Relaxed structures: Bi2Se3

In Bi2Se3, every Bi atom was replaced by P, Y or La. Each began in the structure of Bi2Se3, and the atoms and the lattice relaxed within its symmetry.

Bi2Se3 (P21/m), relaxed in PBEsol (our DFT code):
{"group": "P2_1/m", "cell": {"a": 7.224, "b": 4.12, "c": 10.218, "beta": 91.03}, "sites": [["Bi", "2e", 0.0939, 0.25, 0.8526], ["Bi", "2e", 0.2524, 0.75, 0.5139], ["Se", "2e", 0.0758, 0.25, 0.333], ["Se", "2e", 0.2461, 0.75, 0.0129], ["Se", "2e", 0.4217, 0.25, 0.6688]]}

Bi2Se3 (P21/m), relaxed in r2SCAN+rVV10 (our DFT code):
{"group": "P2_1/m", "cell": {"a": 7.197, "b": 4.139, "c": 10.268, "beta": 91.57}, "sites": [["Bi", "2e", 0.0952, 0.25, 0.8542], ["Bi", "2e", 0.253, 0.75, 0.517], ["Se", "2e", 0.0759, 0.25, 0.3335], ["Se", "2e", 0.2478, 0.75, 0.0143], ["Se", "2e", 0.4244, 0.25, 0.6706]]}

Bi2Se3 (P21/m), relaxed in LDA (CP2K):
{"group": "P2_1/m", "cell": {"a": 7.071, "b": 4.098, "c": 10.112, "beta": 92.49}, "sites": [["Bi", "2e", 0.0984, 0.25, 0.8543], ["Bi", "2e", 0.2538, 0.75, 0.5196], ["Se", "2e", 0.0775, 0.25, 0.3325], ["Se", "2e", 0.2515, 0.75, 0.0201], ["Se", "2e", 0.4319, 0.25, 0.6757]]}

P2Se3 (P21/m), relaxed in r2SCAN+rVV10 (our DFT code):
{"group": "P2_1/m", "cell": {"a": 6.647, "b": 3.57, "c": 9.775, "beta": 91.32}, "sites": [["P", "2e", 0.0711, 0.75, 0.138], ["P", "2e", 0.2372, 0.25, 0.4206], ["Se", "2e", 0.0662, 0.75, 0.6924], ["Se", "2e", 0.2346, 0.25, 0.9951], ["Se", "2e", 0.4078, 0.75, 0.3079]]}

P2Se3 (P21/m), relaxed in LDA (CP2K):
{"group": "P2_1/m", "cell": {"a": 6.41, "b": 3.569, "c": 9.063, "beta": 90.55}, "sites": [["P", "2e", 0.0811, 0.75, 0.1492], ["P", "2e", 0.2412, 0.25, 0.4608], ["Se", "2e", 0.0777, 0.75, 0.6726], ["Se", "2e", 0.2432, 0.25, 0.9969], ["Se", "2e", 0.411, 0.75, 0.3219]]}

Y2Se3 (P21/m), relaxed in r2SCAN+rVV10 (our DFT code):
{"group": "P2_1/m", "cell": {"a": 7.09, "b": 4.119, "c": 9.894, "beta": 91.03}, "sites": [["Se", "2e", 0.0635, 0.25, 0.334], ["Se", "2e", 0.2388, 0.75, 0.0143], ["Se", "2e", 0.4071, 0.25, 0.655], ["Y", "2e", 0.1092, 0.25, 0.8552], ["Y", "2e", 0.2549, 0.75, 0.4885]]}

Y2Se3 (P21/m), relaxed in LDA (CP2K):
{"group": "P2_1/m", "cell": {"a": 6.909, "b": 4.028, "c": 9.706, "beta": 91.2}, "sites": [["Se", "2e", 0.0703, 0.25, 0.3327], ["Se", "2e", 0.244, 0.75, 0.0135], ["Se", "2e", 0.4138, 0.25, 0.6609], ["Y", "2e", 0.1054, 0.25, 0.8541], ["Y", "2e", 0.2549, 0.75, 0.4945]]}

La2Se3 (P21/m), relaxed in PBEsol (our DFT code):
{"group": "P2_1/m", "cell": {"a": 8.002, "b": 4.424, "c": 8.948, "beta": 95.63}, "sites": [["La", "2e", 0.1615, 0.25, 0.8676], ["La", "2e", 0.2516, 0.75, 0.4318], ["Se", "2e", 0.0059, 0.75, 0.6683], ["Se", "2e", 0.2109, 0.75, 0.0843], ["Se", "2e", 0.3904, 0.25, 0.6303]]}

La2Se3 (P21/m), relaxed in r2SCAN+rVV10 (our DFT code):
{"group": "P2_1/m", "cell": {"a": 8.043, "b": 4.463, "c": 9.044, "beta": 95.42}, "sites": [["La", "2e", 0.1624, 0.25, 0.8686], ["La", "2e", 0.2515, 0.75, 0.4313], ["Se", "2e", 0.0054, 0.75, 0.6689], ["Se", "2e", 0.2153, 0.75, 0.0826], ["Se", "2e", 0.3902, 0.25, 0.6306]]}

La2Se3 (P21/m), relaxed in LDA (CP2K):
{"group": "P2_1/m", "cell": {"a": 7.972, "b": 4.388, "c": 8.918, "beta": 95.8}, "sites": [["La", "2e", 0.1622, 0.25, 0.8686], ["La", "2e", 0.252, 0.75, 0.432], ["Se", "2e", 0.0057, 0.75, 0.6682], ["Se", "2e", 0.2127, 0.75, 0.086], ["Se", "2e", 0.3916, 0.25, 0.6328]]}

Y2Se3 (P21/m), held on the lattice of Bi2Se3, relaxed in PBEsol (our DFT code):
{"group": "P2_1/m", "cell": {"a": 7.224, "b": 4.12, "c": 10.218, "beta": 91.03}, "sites": [["Se", "2e", 0.0601, 0.25, 0.339], ["Se", "2e", 0.2264, 0.75, 0.0037], ["Se", "2e", 0.4014, 0.25, 0.6482], ["Y", "2e", 0.0971, 0.25, 0.8509], ["Y", "2e", 0.2569, 0.75, 0.4875]]}

Y2Se3 (P21/m), held on the lattice of Bi2Se3, relaxed in r2SCAN+rVV10 (our DFT code):
{"group": "P2_1/m", "cell": {"a": 7.195, "b": 4.139, "c": 10.267, "beta": 91.58}, "sites": [["Se", "2e", 0.0599, 0.25, 0.3382], ["Se", "2e", 0.2303, 0.75, 0.008], ["Se", "2e", 0.4048, 0.25, 0.6502], ["Y", "2e", 0.1023, 0.25, 0.8533], ["Y", "2e", 0.2566, 0.75, 0.4885]]}

Y2Se3 (P21/m), held on the lattice of Bi2Se3, relaxed in LDA (CP2K):
{"group": "P2_1/m", "cell": {"a": 7.071, "b": 4.098, "c": 10.112, "beta": 92.5}, "sites": [["Se", "2e", 0.0603, 0.25, 0.3383], ["Se", "2e", 0.2307, 0.75, 0.0089], ["Se", "2e", 0.4093, 0.25, 0.6529], ["Y", "2e", 0.1002, 0.25, 0.8531], ["Y", "2e", 0.2571, 0.75, 0.4919]]}
